Relaxed structures: Pb2GaNbO6

In Pb2GaNbO6, every Nb atom was replaced by V or Sb. Each began in the structure of Pb2GaNbO6, and the atoms and the lattice relaxed within its symmetry.

Pb2GaVO6 (P4/mmm), held on the lattice of Pb2GaNbO6, relaxed in PBE (VASP):
{"group": "P4/mmm", "cell": {"a": 4.017, "c": 8.054}, "sites": [["Ga", "1c", 0.5, 0.5, 0], ["O", "2e", 0, 0.5, 0.5], ["O", "2f", 0, 0.5, 0], ["O", "2h", 0.5, 0.5, 0.2695], ["Pb", "2g", 0, 0, 0.2332], ["V", "1d", 0.5, 0.5, 0.5]]}
